Computed properties of Cd3Sn3Bi2AsSb3 (Cm)

Cd3Sn3Bi2AsSb3 was modelled from CdSnAsSb (R3m) by replacing 66.7% of the As by Bi in an ordered pattern.

r2SCAN: meta-GGA DFT, gave the structure
HSE06: hybrid DFT, relaxed for itself
PBEsol: plane-wave DFT, relaxed for itself
PET-OMAD-S: machine-learned potential, relaxed for itself

Computing times, on virtual CPUs of a shared AMD EPYC server
Method | k-points | One run
r2SCAN | 5×5×5 | 2.7 min on 2 CPUs
PBEsol | 5×5×5 | 3 min on 1 CPU
r2SCAN+SOC | 5×5×5 | 3.6 min on 8 CPUs
HSE06 | 5×5×5 | 2 min on 12 CPUs
HISS | 5×5×5 | 2.1 min on 12 CPUs
PET-OMAD-S | n/a | under 1 s on 1 CPU
One run is the wall time to compute the 12-atom cell from scratch, at fixed geometry with those k-points, plus any analysis of its bands, orbitals and charges, which differs between methods.

HSE06 tends to make a metal's bands too wide and its moments too large, so a GGA is often nearer to measurement. The density of states is a broadened average over interpolated bands, and can be 20% or more from the value at the Fermi level itself.

The crystal is monoclinic, Cm (No. 8), with a = 8.038 Å, b = 13.942 Å, c = 7.934 Å, β = 109.7°. Its sites are Bi 4b (0.317, 0.3324, 0.951); As 2a (0.304, 0, 0.914); Cd 4b (0.184, 0.1529, 0.016), 2a (0.646, 0, 0.012); Sn 4b (0.190, 0.3329, 0.568), 2a (0.188, 0, 0.567); Sb 4b (0.304, 0.1658, 0.408), 2a (0.800, 0, 0.407).

At 0 K, r2SCAN finds no imaginary vibration at the zone centre.

Formation energy (eV/atom): r2SCAN gives −0.009, HSE06 gives −0.013, PBEsol gives 0.068, PET-OMAD-S gives 0.063
Volume per atom (Å³): r2SCAN gives 34.88, HSE06 gives 34.83, PBEsol gives 34.08, PET-OMAD-S gives 33.96
Bulk modulus (GPa): PBEsol gives 40, PET-OMAD-S gives 38
Density of states within 0.4 eV of E_F (states/eV per atom): r2SCAN gives 0.21, HSE06 gives 0.14, PBEsol gives 0.24
Shear modulus (GPa): PBEsol gives 11, PET-OMAD-S gives 11
Debye temperature from elasticity (K): PBEsol gives 137, PET-OMAD-S gives 137

It has no band gap in r2SCAN. It has none in HSE06 or HISS either.